Relaxed structures: In3PAsSb

Films of In3PAsSb were cut with (010) or (100) faces. Each has the bulk's composition, and bare surfaces. Indices refer to the conventional cell of the ordered crystal (Imm2). On the tetragonal axes of the simpler crystal in which P and As aren't told apart, (010) is of the type {100} and (100) is of the type {100}. The in-plane lattice was held at the bulk's, and all atoms relaxed.

The (100) surface of In3PAsSb (Imm2), 8.9 Å film, relaxed in r2SCAN (VASP):
24
Lattice="18.4877 0 0 0 4.3866 0 0 0 19.6573" pbc="T T F"
Sb 1.738 0 6.174
P 14.01 0 6.279
As 7.298 0 6.378
In 8.629 2.193 6.973
In 15.157 2.193 6.958
In 3.056 2.193 7.265
In 12.61 0 8.419
In 0.146 0 8.533
Sb 10.875 2.193 8.649
As 17.109 2.193 8.705
In 6.229 0 8.811
P 4.824 2.193 9.064
P 14.068 0 10.593
In 15.473 2.193 10.846
Sb 1.631 0 11.009
As 7.865 0 10.953
In 9.39 2.193 11.125
In 3.366 2.193 11.239
In 12.3 0 12.393
In 5.913 0 12.699
In 17.873 0 12.684
As 16.542 2.193 13.28
P 4.766 2.193 13.378
Sb 10.982 2.193 13.484

The (100) surface of In3PAsSb (Imm2), 8.9 Å film, relaxed in PBE (VASP):
24
Lattice="18.7062 0 0 0 4.4383 0 0 0 19.6573" pbc="T T F"
Sb 1.779 0 6.139
P 14.158 0 6.236
As 7.38 0 6.349
In 15.321 2.219 6.922
In 8.732 2.219 6.953
In 3.1 2.219 7.254
In 12.755 0 8.404
In 0.154 0 8.509
Sb 11.005 2.219 8.645
As 17.311 2.219 8.676
In 6.304 0 8.815
P 4.886 2.219 9.069
P 14.239 0 10.588
In 15.657 2.219 10.842
Sb 1.652 0 11.012
As 7.958 0 10.981
In 9.507 2.219 11.148
In 3.402 2.219 11.253
In 12.453 0 12.403
In 5.968 0 12.736
In 18.085 0 12.704
As 16.733 2.219 13.308
P 4.805 2.219 13.421
Sb 11.132 2.219 13.519
